Relaxed structures: In5As4Sb

In In5As4Sb, every As atom was replaced by N or P. Each began in the structure of In5As4Sb, and the atoms and the lattice relaxed within its symmetry.

In5As4Sb (I-4), relaxed in PBEsol+D3(BJ) (SIESTA):
{"group": "I-4", "cell": {"a": 9.713, "c": 6.151}, "sites": [["As", "8g", 0.1002, 0.8039, 0.7506], ["In", "2b", 0, 0, 0.5], ["In", "8g", 0.1043, 0.2926, 0.9848], ["Sb", "2c", 0, 0.5, 0.25]]}

In5N4Sb (I-4), relaxed in PBEsol (our DFT code):
{"group": "I-4", "cell": {"a": 8.228, "c": 5.36}, "sites": [["In", "2b", 0, 0, 0.5], ["In", "8g", 0.1226, 0.2688, 0.9417], ["N", "8g", 0.0971, 0.8145, 0.7558], ["Sb", "2c", 0, 0.5, 0.25]]}

In5N4Sb (I-4), relaxed in HSE06 (our DFT code):
{"group": "I-4", "cell": {"a": 8.236, "c": 5.349}, "sites": [["In", "2b", 0, 0, 0.5], ["In", "8g", 0.1221, 0.2693, 0.9434], ["N", "8g", 0.0964, 0.8137, 0.7555], ["Sb", "2c", 0, 0.5, 0.25]]}

In5N4Sb (I-4), relaxed in PBEsol+D3(BJ) (SIESTA):
{"group": "I-4", "cell": {"a": 8.227, "c": 5.358}, "sites": [["In", "2b", 0, 0, 0.5], ["In", "8g", 0.1223, 0.269, 0.9409], ["N", "8g", 0.0978, 0.815, 0.7557], ["Sb", "2c", 0, 0.5, 0.25]]}

In5P4Sb (I-4), relaxed in PBEsol+D3(BJ) (SIESTA):
{"group": "I-4", "cell": {"a": 9.444, "c": 5.982}, "sites": [["In", "2b", 0, 0, 0.5], ["In", "8g", 0.1068, 0.2887, 0.9774], ["P", "8g", 0.1001, 0.8056, 0.751], ["Sb", "2c", 0, 0.5, 0.25]]}

In5P4Sb (I-4), held on the lattice of In5As4Sb, relaxed in r2SCAN (our DFT code):
{"group": "I-4", "cell": {"a": 9.795, "c": 6.199}, "sites": [["In", "2b", 0, 0, 0.5], ["In", "8g", 0.1064, 0.2886, 0.9798], ["P", "8g", 0.0994, 0.8046, 0.7512], ["Sb", "2c", 0, 0.5, 0.25]]}

In5P4Sb (I-4), held on the lattice of In5As4Sb, relaxed in PBEsol (our DFT code):
{"group": "I-4", "cell": {"a": 9.754, "c": 6.177}, "sites": [["In", "2b", 0, 0, 0.5], ["In", "8g", 0.1065, 0.2884, 0.9794], ["P", "8g", 0.0996, 0.8047, 0.7511], ["Sb", "2c", 0, 0.5, 0.25]]}

In5P4Sb (I-4), held on the lattice of In5As4Sb, relaxed in HSE06 (our DFT code):
{"group": "I-4", "cell": {"a": 9.791, "c": 6.197}, "sites": [["In", "2b", 0, 0, 0.5], ["In", "8g", 0.1063, 0.2886, 0.9802], ["P", "8g", 0.0994, 0.8044, 0.7511], ["Sb", "2c", 0, 0.5, 0.25]]}

In5P4Sb (I-4), held on the lattice of In5As4Sb, relaxed in PBEsol+D3(BJ) (SIESTA):
{"group": "I-4", "cell": {"a": 9.713, "c": 6.151}, "sites": [["In", "2b", 0, 0, 0.5], ["In", "8g", 0.1065, 0.2888, 0.9794], ["P", "8g", 0.0997, 0.8048, 0.751], ["Sb", "2c", 0, 0.5, 0.25]]}
